Computed properties of Ga5Al3Sb2As6 (Amm2)

Ga5Al3Sb2As6 was derived from Ga5Al3Sb8 (Amm2; itself made from GaSb by substitution) by replacing 75% of the Sb by As in an ordered pattern.

Method
Structure relaxed by HSE06 in our DFT code. Also run on that structure: TPSS (VASP). Relaxed separately: r2SCAN (our DFT code) and the machine-learned potential PET-OMAD-S.

Computing times, on virtual CPUs of a shared AMD EPYC server
Method | k-points | One run
HSE06 (our DFT code) | 4×2×2 | 1.8 min on 2 CPUs
r2SCAN (our DFT code) | 6×3×3 | 2.3 min on 1 CPU
TPSS (VASP) | 6×3×3 | not given
TM (VASP) | 6×3×3 | not given
M06-SX (VASP) | 4×2×2 | not given
PET-OMAD-S | n/a | under 1 s on 1 CPU
One run is the wall time to compute the 16-atom cell from scratch, at fixed geometry with those k-points, plus any analysis of its bands, orbitals and charges, which differs between methods. Semilocal runs correct the energies, forces and stresses of HSE06 (our DFT code) for a coarse k-mesh, and a single run's time leaves them out.

Spin-orbit coupling is left out of the properties listed below, though the crystal holds Sb. The HSE06 k-mesh is coarse, which can put its gap about 0.05 eV off.

Structure
The crystal is orthorhombic (Amm2). Its primitive cell in extended XYZ format, in Å:
16
Lattice="4.1012 0 0 0 8.2063 5.7938 0 -8.2063 5.7938" pbc="T T T"
Al 0 1.936 4.404
Al 0 -1.936 4.404
Al 2.051 0 7.296
Ga 0 -1.947 10.184
Ga 2.051 0 1.49
Ga 2.051 4.102 7.091
Ga 0 1.947 10.184
Ga 2.051 -4.102 7.091
As 2.051 6.216 5.792
As 0 0 2.898
As 2.051 1.981 5.796
As 2.051 -1.981 5.796
As 0 0 8.691
As 2.051 -6.216 5.792
Sb 0 -4.099 2.896
Sb 0 4.099 2.896

Stability
At 0 K, HSE06 finds no imaginary vibration at the zone centre. Its HSE06 energy of mixing from Ga5Al3Sb8 and Ga5Al3As8 in the Amm2 structure is +17 meV/atom.

Properties
Property | Method and value
Band gap (eV) | HSE06 gives 1.19, r2SCAN gives 0.88, TPSS gives 0.56
Formation energy (eV/atom) | HSE06 gives −0.442, r2SCAN gives −0.434, PET-OMAD-S gives −0.285
Volume per atom (Å³) | HSE06 gives 24.37, r2SCAN gives 24.26, PET-OMAD-S gives 24.16
Bulk modulus (GPa) | PET-OMAD-S gives 60
Harmonic-mean electron mass (m_e) | r2SCAN gives 0.089

In HSE06 the gap is direct.